Relaxed structures: Al2PAs

Films of Al2PAs with (100) faces were cut to different thicknesses. Each has the bulk's composition, and bare surfaces. Indices refer to the conventional cell of the ordered crystal (Pmn21). On the cubic axes of the simpler crystal in which P and As aren't told apart, (100) is of the type {110}. The in-plane lattice was held at the bulk's, and all atoms relaxed.

Al2PAs (Pmn21), relaxed in PBEsol (GPAW):
{"group": "Pmn2_1", "cell": {"a": 3.946, "b": 7.898, "c": 5.571}, "sites": [["Al", "2a", 0, 0.3815, 0.9918], ["Al", "2a", 0, 0.8682, 0.0085], ["As", "2a", 0, 0.1288, 0.2493], ["P", "2a", 0, 0.6208, 0.2504]]}

The (100) surface of Al2PAs (Pmn21), 3.9 Å film, relaxed in PBEsol (GPAW):
8
Lattice="7.8975 0 0 0 5.5711 0 0 0 14.9713" pbc="T T F"
As 6.913 3.941 6.204
P 2.961 3.943 6.374
Al 4.916 3.011 7.241
Al 1.008 3.033 7.276
Al 2.982 0.225 7.73
Al 6.89 0.248 7.695
P 4.937 1.157 8.597
As 0.985 1.155 8.768

The (100) surface of Al2PAs (Pmn21), 5.9 Å film, relaxed in PBEsol (GPAW):
12
Lattice="7.8975 0 0 0 5.5711 0 0 0 16.9425" pbc="T T F"
As 6.883 4.211 6.227
P 2.991 4.173 6.353
Al 1.019 3.045 6.878
Al 4.908 2.965 6.897
As 0.997 1.18 8.471
P 4.922 1.189 8.471
Al 3.014 5.294 8.471
Al 6.854 5.331 8.471
Al 4.908 2.965 10.046
Al 1.019 3.045 10.065
P 2.991 4.173 10.589
As 6.883 4.211 10.716

The (100) surface of Al2PAs (Pmn21), 7.9 Å film, relaxed in PBEsol (GPAW):
16
Lattice="7.8975 0 0 0 5.5711 0 0 0 18.9138" pbc="T T F"
As 6.882 4.204 6.199
P 2.992 4.177 6.345
Al 4.91 3.034 7.019
Al 1.018 3.117 6.992
Al 6.859 5.444 8.327
Al 3.01 5.386 8.365
As 1.004 1.245 8.525
P 4.916 1.248 8.535
P 2.981 4.034 10.379
As 6.894 4.031 10.389
Al 4.887 2.6 10.549
Al 1.039 2.658 10.587
Al 2.988 0.249 11.895
Al 6.88 0.332 11.922
P 4.905 1.391 12.568
As 1.015 1.418 12.715

The (100) surface of Al2PAs (Pmn21), 9.9 Å film, relaxed in PBEsol (GPAW):
20
Lattice="7.8975 0 0 0 5.5711 0 0 0 20.885" pbc="T T F"
As 6.88 4.245 6.216
P 2.995 4.223 6.371
Al 1.019 3.145 6.958
Al 4.908 3.062 6.997
Al 3.012 5.398 8.42
Al 6.856 5.46 8.367
As 1.005 1.253 8.458
P 4.915 1.26 8.492
Al 4.894 2.632 10.443
Al 1.032 2.719 10.443
P 2.993 4.09 10.443
As 6.881 4.104 10.443
As 1.005 1.253 12.427
P 4.915 1.26 12.393
Al 3.012 5.398 12.465
Al 6.856 5.46 12.518
Al 1.019 3.145 13.927
Al 4.908 3.062 13.888
P 2.995 4.223 14.514
As 6.88 4.245 14.669
